MnCo2Ni5 (Cmmm)

This crystal was built from MnFe2Ni5 (Cmmm; itself made from Ni3Fe by substitution) by replacing Fe by Co.

Method
Structure relaxed by PBEsol in the program VASP. Also run on that structure: SCAN (VASP) and all-electron LDA (VWN) (FLEUR). Relaxed separately: the machine-learned potential MACE-MPA-0.

Computing times, on virtual CPUs of a shared Intel Xeon server
Method | k-points | One run
PBEsol (VASP) | 9×9×8 | not given
LDA (VWN) (FLEUR) | 9×9×8 | 14 min on 4 CPUs
SCAN (VASP) | 9×9×8 | not given
MACE-MPA-0 | n/a | under 1 s on 1 CPU
One run is the wall time to compute the 8-atom cell from scratch, at fixed geometry with those k-points, plus any analysis of its bands, orbitals and charges, which differs between methods.

The formation energy's elemental references include antiferromagnetic fcc Mn. The density of states is a broadened average over interpolated bands, and can be 20% or more from the value at the Fermi level itself. The spins were started parallel, and another order may lie lower.

Properties
Property | Method and value
Formation energy (eV/atom) | PBEsol gives 0.000, MACE-MPA-0 gives −0.009
Spin moment per atom (μB) | PBEsol gives 1.14, SCAN gives 1.31, LDA (VWN) gives 1.08
Volume per atom (Å³) | PBEsol gives 10.58, MACE-MPA-0 gives 11.18
Bulk modulus (GPa) | MACE-MPA-0 gives 189
Density of states at E_F (states/eV per atom) | PBEsol gives 1.19, SCAN gives 0.80, LDA (VWN) gives 1.30

It has no band gap in PBEsol, and the states at the Fermi level are mainly Ni d and Co d.

Stability
At 0 K, MACE-MPA-0 finds no imaginary vibration in a supercell of 64 atoms.

Structure
The crystal is orthorhombic, Cmmm (No. 65), with a = 4.897 Å, b = 7.045 Å, c = 4.904 Å. Its sites are Mn 2d (0, 0, 1/2); Co 2a (0, 0, 0), 2c (0, 1/2, 1/2); Ni 2b (0, 1/2, 0), 8m (1/4, 1/4, 0.247).